Computed properties of Nb6CP5 (P2/m)

Nb6CP5 was built from Nb6CN5 (P2/m; itself made from NbN by substitution) by replacing N by P.

How was it computed?
PBEsol: plane-wave DFT (Quantum ESPRESSO), gave the structure
PET-OMat-S: machine-learned potential, relaxed for itself

Computing times, on virtual CPUs of a shared server
Method | k-points | One run
PBEsol (Quantum ESPRESSO) | 5×8×4 | 1.9 min on 8 CPUs
PET-OMat-S | n/a | under 1 s on 1 CPU
One run is the wall time to compute the 12-atom cell from scratch, at fixed geometry with those k-points, plus any analysis of its bands, orbitals and charges, which differs between methods.

A machine-learned potential finds that this structure, once disturbed, distorts and gains at least 42 meV per atom. The density of states is a broadened average over interpolated bands, and can be 20% or more from the value at the Fermi level itself. The formation energy's elemental references include diamond-cubic C and orthorhombic P.

Where are the atoms?
The crystal is monoclinic (P2/m). Its primitive cell in fractional coordinates:
a, b, c = 6.124, 3.4, 8.713 Å; α, β, γ = 90°, 88.97°, 90°
C 0 0.5 0.5
P 0.8312 0 0.8344
P 0.1688 0 0.1656
P 0.5 0 0.5
P 0.338 0.5 0.8148
P 0.662 0.5 0.1852
Nb 0.5 0 0
Nb 0.8703 0 0.3614
Nb 0.1297 0 0.6386
Nb 0 0.5 0
Nb 0.2853 0.5 0.352
Nb 0.7147 0.5 0.648

What does the calculation predict?
Formation energy (eV/atom): PBEsol gives −0.701, PET-OMat-S gives −0.605
Volume per atom (Å³): PBEsol gives 15.12, PET-OMat-S gives 15.77
Bulk modulus (GPa): PET-OMat-S gives 169
Density of states within 0.4 eV of E_F (states/eV per atom): PBEsol gives 0.57

It has no band gap in PBEsol, and the states at the Fermi level are mainly Nb d.

What is known of its stability?
At 0 K, PET-OMat-S finds it unstable, with imaginary vibration at the zone centre (down to 128i cm⁻¹).